Relaxed structures: GaAlNP

One point defect at a time was put into GaAlNP: Al vacancy; P vacancy; N interstitial. The perfect cell has 32 atoms. Its lattice was held, and the atoms relaxed.

A neutral N interstitial in GaAlNP (Pmm2), 32-atom cell, relaxed in PBEsol (VASP):
33
Lattice="0 6.9762 4.8951 0 -6.9762 4.8951 7.0607 0 4.8951" pbc="T T T"
P 0.044 -1.672 1.258
Al 1.805 -1.669 2.718
Al 1.922 1.744 3.217
N 1.772 -0.059 3.795
N 1.772 3.547 3.795
Ga 0.117 -3.48 4.628
Ga 3.641 -0.109 4.764
Ga 0.004 -0.046 4.764
Ga 0.004 3.534 4.764
P 0.542 -5.232 6.082
P 3.688 1.744 6.119
P 3.612 -1.892 6.182
P 0.044 -1.816 6.153
N 3.52 -5.232 7.23
Al 1.775 1.744 7.506
Al 1.805 -1.819 7.614
Al 5.38 -1.773 7.647
Al 5.496 1.744 7.617
Al 5.38 5.261 7.647
Al 5.24 -5.232 7.779
N 1.779 -0.04 8.355
N 1.779 3.528 8.355
N 5.393 0.005 8.475
N 5.393 3.483 8.475
N 5.411 -3.473 8.597
Ga 3.551 -0.064 9.37
Ga 3.551 3.552 9.37
Ga 0.117 -0.008 9.523
Ga 3.641 -3.379 9.659
P 2.946 1.744 10.602
P 3.612 -1.596 11.077
P 6.931 1.744 11.052
N 5.411 -0.015 13.492
